KAl2Ga (F-43m)

This crystal was built from KIn3 (Fm-3m) by replacing 33.3% of the In by Ga in an ordered pattern, then replacing In by Al.

Method
VASP relaxed the cell in PBEsol, with PBE PAW potentials (Al, K_sv, Ga_d), a 450 eV cutoff, Gaussian smearing of 0.1 eV. A copy was also relaxed with the machine-learned potential PET-MAD-S 1.6 and r2SCAN (GPAW).

Computing times, on virtual CPUs of a shared server
Method | k-points | One run
PBEsol (VASP) | 8×8×8 | not given
r2SCAN (GPAW) | 8×8×8 | 61 s on 2 CPUs
PET-MAD-S 1.6 | n/a | under 1 s on 1 CPU
One run is the wall time to compute the 4-atom cell from scratch, at fixed geometry with those k-points, plus any analysis of its bands, orbitals and charges, which differs between methods.

A machine-learned potential finds that this structure, once disturbed, distorts and gains at least 186 meV per atom.

Structure
data_KAl2Ga
_symmetry_space_group_name_H-M 'F-43m'
_symmetry_Int_Tables_number 216
_cell_length_a 6.99
_cell_length_b 6.99
_cell_length_c 6.99
_cell_angle_alpha 90
_cell_angle_beta 90
_cell_angle_gamma 90
loop_
_atom_site_label
_atom_site_fract_x
_atom_site_fract_y
_atom_site_fract_z
K1 0 0 0
Ga1 0.25 0.25 0.25
Al1 0.25 0.25 0.75
Al2 0 0 0.5

Properties
Formation energy (eV/atom): PBEsol gives 0.287, PET-MAD-S 1.6 gives 0.326, r2SCAN gives 0.318
Volume per atom (Å³): PBEsol gives 21.35, PET-MAD-S 1.6 gives 21.80, r2SCAN gives 21.92
Bulk modulus (GPa): PBEsol gives 39
Shear modulus (GPa): PBEsol gives 5
Debye temperature from elasticity (K): PBEsol gives 151
Highest TO phonon at Γ (cm⁻¹): PBEsol gives 232, PET-MAD-S 1.6 gives 233

It has no band gap in PBEsol. In GPAW, PBEsol gives a Debye temperature from elasticity of 178 K.

Stability
At 0 K, PBEsol finds no imaginary vibration at the zone centre, though local-orbital PBEsol in the program SIESTA finds almost no stiffness against one strain. In PBEsol it is unstable against its elements.